Crystal record: InBiS (C2/m)

The starting structure is a calculated one from the Alexandria database (agm003598497).

HSE06+D3: hybrid DFT (VASP), gave the structure
r2SCAN+D3(BJ): meta-GGA DFT (our DFT code), relaxed for itself
r2SCAN+D3(BJ)+SOC: meta-GGA DFT (our DFT code), relaxed for itself

Computing times, on virtual CPUs of a shared AMD EPYC server
Method | k-points | One run
HSE06+D3 (VASP) | 3×3×2 | not given
r2SCAN+D3(BJ) (our DFT code) | 7×7×4 | 49 s on 1 CPU
MS-PBEl (VASP) | 7×7×4 | not given
r2SCAN+D3(BJ)+SOC (our DFT code) | 7×7×4 | 51 s on 2 CPUs
One run is the wall time to compute the 6-atom cell from scratch, at fixed geometry with those k-points, plus any analysis of its bands, orbitals and charges, which differs between methods. Semilocal runs correct the energies, forces and stresses of HSE06+D3 (VASP) for a coarse k-mesh, and a single run's time leaves them out.

The formation energy's elemental references include the S8 molecule. HSE06+D3 (VASP): In tests on layered crystals, this functional mostly had a layer's own lattice within 1%, but put the layers 2 to 3% too far apart. The HSE06+D3 k-mesh is coarse, which can put its gap about 0.1 eV off.

The crystal is monoclinic (C2/m). Its primitive cell in extended XYZ format, in Å:
6
Lattice="6.3237 -2.0381 0.0512 6.3237 2.0381 0.0512 -3.4918 0 7.2102" pbc="T T T"
S 4.467 0 0.871
S 4.688 0 6.442
In 1.901 0 0.733
In 7.255 0 6.579
Bi 0.413 0 3.166
Bi 8.742 0 4.147

Property | Method and value
Band gap (eV) | HSE06+D3 gives 1.21, r2SCAN+D3(BJ) gives 0.80, r2SCAN+D3(BJ)+SOC gives 0.25
Formation energy (eV/atom) | r2SCAN+D3(BJ) gives −0.473, r2SCAN+D3(BJ)+SOC gives −0.454
Volume per atom (Å³) | HSE06+D3 gives 31.10, r2SCAN+D3(BJ) gives 30.11, r2SCAN+D3(BJ)+SOC gives 29.93
Harmonic-mean electron mass (m_e) | r2SCAN+D3(BJ) gives 0.143
Harmonic-mean hole mass (m_e) | r2SCAN+D3(BJ) gives 0.22

In HSE06+D3 the gap is direct.

At 0 K, rVV10 in our DFT code finds no imaginary vibration at the zone centre.